Relaxed structures: LaCN2Cl

Biaxial strain was applied to LaCN2Cl in the (001) plane. Positive strain is tensile. The atoms and the rest of the lattice relaxed, so that the only stress is the imposed one.

LaCN2Cl (P21/m), relaxed in PBEsol (VASP):
{"group": "P2_1/m", "cell": {"a": 5.308, "b": 3.985, "c": 7.464, "beta": 100.7}, "sites": [["C", "2e", 0.3474, 0.25, 0.3585], ["Cl", "2e", 0.2558, 0.75, 0.0443], ["La", "2e", 0.1765, 0.25, 0.7373], ["N", "2e", 0.1206, 0.25, 0.3808], ["N", "2e", 0.4291, 0.75, 0.6597]]}

LaCN2Cl (P21/m), relaxed in revTPSS (VASP):
{"group": "P2_1/m", "cell": {"a": 5.333, "b": 4.032, "c": 7.545, "beta": 100.67}, "sites": [["C", "2e", 0.3469, 0.25, 0.3588], ["Cl", "2e", 0.2562, 0.75, 0.0438], ["La", "2e", 0.1773, 0.25, 0.7367], ["N", "2e", 0.1206, 0.25, 0.3804], ["N", "2e", 0.4303, 0.75, 0.6586]]}

LaCN2Cl (P21/m), -1.2% biaxial strain in the (001) plane, relaxed in PBEsol (VASP):
{"group": "P2_1/m", "cell": {"a": 5.244, "b": 3.937, "c": 7.543, "beta": 100.69}, "sites": [["C", "2e", 0.3475, 0.25, 0.3596], ["Cl", "2e", 0.2572, 0.75, 0.0448], ["La", "2e", 0.1756, 0.25, 0.7384], ["N", "2e", 0.1188, 0.25, 0.382], ["N", "2e", 0.4267, 0.75, 0.659]]}

LaCN2Cl (P21/m), -1.2% biaxial strain in the (001) plane, relaxed in revTPSS (VASP):
{"group": "P2_1/m", "cell": {"a": 5.269, "b": 3.983, "c": 7.622, "beta": 100.64}, "sites": [["C", "2e", 0.3472, 0.25, 0.3597], ["Cl", "2e", 0.2575, 0.75, 0.0444], ["La", "2e", 0.1762, 0.25, 0.7378], ["N", "2e", 0.119, 0.25, 0.3813], ["N", "2e", 0.4277, 0.75, 0.658]]}

LaCN2Cl (P21/m), -2.4% biaxial strain in the (001) plane, relaxed in PBEsol (VASP):
{"group": "P2_1/m", "cell": {"a": 5.181, "b": 3.889, "c": 7.629, "beta": 100.71}, "sites": [["C", "2e", 0.3477, 0.25, 0.3607], ["Cl", "2e", 0.2584, 0.75, 0.0454], ["La", "2e", 0.1748, 0.25, 0.7397], ["N", "2e", 0.1172, 0.25, 0.3836], ["N", "2e", 0.4244, 0.75, 0.6588]]}

LaCN2Cl (P21/m), -2.4% biaxial strain in the (001) plane, relaxed in revTPSS (VASP):
{"group": "P2_1/m", "cell": {"a": 5.205, "b": 3.935, "c": 7.707, "beta": 100.64}, "sites": [["C", "2e", 0.3474, 0.25, 0.3608], ["Cl", "2e", 0.2586, 0.75, 0.0449], ["La", "2e", 0.1753, 0.25, 0.7391], ["N", "2e", 0.1174, 0.25, 0.3829], ["N", "2e", 0.4255, 0.75, 0.6578]]}

LaCN2Cl (P21/m), -3.6% biaxial strain in the (001) plane, relaxed in PBEsol (VASP):
{"group": "P2_1/m", "cell": {"a": 5.117, "b": 3.841, "c": 7.723, "beta": 100.7}, "sites": [["C", "2e", 0.3479, 0.25, 0.3619], ["Cl", "2e", 0.2595, 0.75, 0.0459], ["La", "2e", 0.1738, 0.25, 0.7412], ["N", "2e", 0.1158, 0.25, 0.3858], ["N", "2e", 0.4224, 0.75, 0.6589]]}

LaCN2Cl (P21/m), -3.6% biaxial strain in the (001) plane, relaxed in revTPSS (VASP):
{"group": "P2_1/m", "cell": {"a": 5.141, "b": 3.887, "c": 7.801, "beta": 100.65}, "sites": [["C", "2e", 0.3476, 0.25, 0.3619], ["Cl", "2e", 0.2596, 0.75, 0.0455], ["La", "2e", 0.1743, 0.25, 0.7406], ["N", "2e", 0.1161, 0.25, 0.3851], ["N", "2e", 0.4234, 0.75, 0.6579]]}

LaCN2Cl (P21/m), -3.6% biaxial strain in the (001) plane, other dimensions held, relaxed in PBEsol (VASP):
{"group": "P2_1/m", "cell": {"a": 5.117, "b": 3.841, "c": 7.455, "beta": 100.32}, "sites": [["C", "2e", 0.3483, 0.25, 0.3619], ["Cl", "2e", 0.261, 0.75, 0.0485], ["La", "2e", 0.1738, 0.25, 0.7414], ["N", "2e", 0.1146, 0.25, 0.3832], ["N", "2e", 0.4203, 0.75, 0.6552]]}

LaCN2Cl (P21/m), -3.6% biaxial strain in the (001) plane, other dimensions held, relaxed in revTPSS (VASP):
{"group": "P2_1/m", "cell": {"a": 5.141, "b": 3.887, "c": 7.535, "beta": 100.29}, "sites": [["C", "2e", 0.348, 0.25, 0.3619], ["Cl", "2e", 0.2609, 0.75, 0.0479], ["La", "2e", 0.1744, 0.25, 0.7406], ["N", "2e", 0.1149, 0.25, 0.3825], ["N", "2e", 0.4214, 0.75, 0.6543]]}
